Trigonal Y2Ga3AlN6 from first principles

This crystal was modelled from Sc2Ga3AlN6 (P3m1; itself made from ScN by substitution) by replacing Sc by Y.

Method
The geometry is from PBEsol (VASP, 520 eV cutoff) under symmetry constraints. Single-point runs followed with the hybrid PBE0 (VASP). Values from the machine-learned potential PET-OMat-S follow a separate relaxation.

Computing times, on virtual CPUs of a shared server
Method | k-points | One run
PBEsol (VASP) | 9×9×2 | not given
rSCAN (GPAW) | 9×9×2 | 5.3 min on 4 CPUs
PBE0 (VASP) | 5×5×1 | not given
PET-OMat-S | n/a | under 1 s on 1 CPU
One run is the wall time to compute the 12-atom cell from scratch, at fixed geometry with those k-points, plus any analysis of its bands, orbitals and charges, which differs between methods.

A machine-learned potential finds that this structure, once disturbed, distorts and gains at least 141 meV per atom. The PBE0 k-mesh misses a band edge, which was reached by a step of 0.40 eV along the PBEsol bands. In PBEsol, the valence edge lies off the points of symmetry and was only roughly located, which at times puts the hole mass 10% or more off.

Structure
The crystal is trigonal (P3m1). Its primitive cell in fractional coordinates:
a, b, c = 3.157, 3.157, 15.088 Å; α, β, γ = 90°, 90°, 120°
N 0.6667 0.3333 0.096
N 0 0 0.2543
N 0.3333 0.6667 0.4022
N 0.6667 0.3333 0.5933
N 0 0 0.7501
N 0.3333 0.6667 0.9067
Al 0.6667 0.3333 0.3281
Y 0 0 0.0007
Y 0 0 0.498
Ga 0.3333 0.6667 0.1721
Ga 0.3333 0.6667 0.6694
Ga 0.6667 0.3333 0.8291

Properties
Property | Method and value
Band gap (eV) | PBEsol gives 1.04, PBE0 gives 2.94
Formation energy (eV/atom) | PBEsol gives −0.803, PET-OMat-S gives −0.675
Volume per atom (Å³) | PBEsol gives 10.85, PET-OMat-S gives 11.19
Harmonic-mean electron mass (m_e) | PBEsol gives 0.341
Harmonic-mean hole mass (m_e) | PBEsol gives 0.65

In PBEsol the gap is indirect; the valence edge is mainly N p; the conduction edge is mainly Y d.

Stability
At 0 K, PET-OMat-S finds it unstable, with imaginary vibration at the zone centre (down to 152i cm⁻¹).